Relaxed structures: ScPb2NbO6

In ScPb2NbO6, every Sc atom was replaced by Y, In or La. Each began in the structure of ScPb2NbO6, and the atoms and the lattice relaxed within its symmetry.

YPb2NbO6 (P4/mmm), unstable to distortion according to a learned potential, relaxed in PBEsol (Quantum ESPRESSO):
{"group": "P4/mmm", "cell": {"a": 4.18, "c": 8.299}, "sites": [["Nb", "1a", 0, 0, 0], ["O", "2e", 0, 0.5, 0.5], ["O", "2f", 0, 0.5, 0], ["O", "2g", 0, 0, 0.2309], ["Pb", "2h", 0.5, 0.5, 0.2737], ["Y", "1b", 0, 0, 0.5]]}

InPb2NbO6 (P4/mmm), unstable to distortion according to a learned potential, relaxed in r2SCAN (VASP):
{"group": "P4/mmm", "cell": {"a": 4.098, "c": 8.264}, "sites": [["In", "1b", 0, 0, 0.5], ["Nb", "1a", 0, 0, 0], ["O", "2e", 0, 0.5, 0.5], ["O", "2f", 0, 0.5, 0], ["O", "2g", 0, 0, 0.2345], ["Pb", "2h", 0.5, 0.5, 0.2767]]}

LaPb2NbO6 (P4/mmm), unstable to distortion according to a learned potential, relaxed in PBEsol (Quantum ESPRESSO):
{"group": "P4/mmm", "cell": {"a": 4.321, "c": 8.546}, "sites": [["La", "1b", 0, 0, 0.5], ["Nb", "1a", 0, 0, 0], ["O", "2e", 0, 0.5, 0.5], ["O", "2f", 0, 0.5, 0], ["O", "2g", 0, 0, 0.2207], ["Pb", "2h", 0.5, 0.5, 0.259]]}

YPb2NbO6 (P4/mmm), held on the lattice of ScPb2NbO6, relaxed in r2SCAN (VASP):
{"group": "P4/mmm", "cell": {"a": 4.063, "c": 8.171}, "sites": [["Nb", "1a", 0, 0, 0], ["O", "2e", 0, 0.5, 0.5], ["O", "2f", 0, 0.5, 0], ["O", "2g", 0, 0, 0.2324], ["Pb", "2h", 0.5, 0.5, 0.2731], ["Y", "1b", 0, 0, 0.5]]}

YPb2NbO6 (P4/mmm), held on the lattice of ScPb2NbO6, relaxed in PBEsol (Quantum ESPRESSO):
{"group": "P4/mmm", "cell": {"a": 4.039, "c": 8.127}, "sites": [["Nb", "1a", 0, 0, 0], ["O", "2e", 0, 0.5, 0.5], ["O", "2f", 0, 0.5, 0], ["O", "2g", 0, 0, 0.2333], ["Pb", "2h", 0.5, 0.5, 0.2732], ["Y", "1b", 0, 0, 0.5]]}
